Relaxed structures: Ta4SeTe

A uniaxial stress strained a sheet of Ta4SeTe in its plane, at right angles to a shortest lattice vector. Positive strain is tensile. The atoms and the rest of the lattice relaxed, so that the only stress is the imposed one.

A sheet of Ta4SeTe, +0.75% uniaxial strain in its plane, at right angles to a shortest lattice vector, relaxed in PBE (GPAW):
6
Lattice="0 3.4085 0 -3.4426 0 0 0 0 20.2467" pbc="T T F"
Te -1.721 1.704 6.165
Ta 0 0 7.759
Ta -1.721 1.704 9.319
Ta 0 0 10.855
Ta -1.721 1.704 12.469
Se 0 0 13.7

A sheet of Ta4SeTe, +1.5% uniaxial strain in its plane, at right angles to a shortest lattice vector, relaxed in PBE (GPAW):
6
Lattice="0 3.3997 0 -3.4682 0 0 0 0 20.2467" pbc="T T F"
Te -1.734 1.7 6.181
Ta 0 0 7.762
Ta -1.734 1.7 9.319
Ta 0 0 10.851
Ta -1.734 1.7 12.462
Se 0 0 13.691

A sheet of Ta4SeTe, +2.25% uniaxial strain in its plane, at right angles to a shortest lattice vector, relaxed in PBE (GPAW):
6
Lattice="0 3.392 0 -3.4938 0 0 0 0 20.2467" pbc="T T F"
Te -1.747 1.696 6.199
Ta 0 0 7.765
Ta -1.747 1.696 9.319
Ta 0 0 10.847
Ta -1.747 1.696 12.456
Se 0 0 13.681

A sheet of Ta4SeTe, +2.25% uniaxial strain in its plane, at right angles to a shortest lattice vector, other dimensions held, relaxed in PBE (GPAW):
6
Lattice="0 3.417 0 -3.4938 0 0 0 0 20.2467" pbc="T T F"
Te -1.747 1.708 6.22
Ta 0 0 7.769
Ta -1.747 1.708 9.321
Ta 0 0 10.842
Ta -1.747 1.708 12.448
Se 0 0 13.667
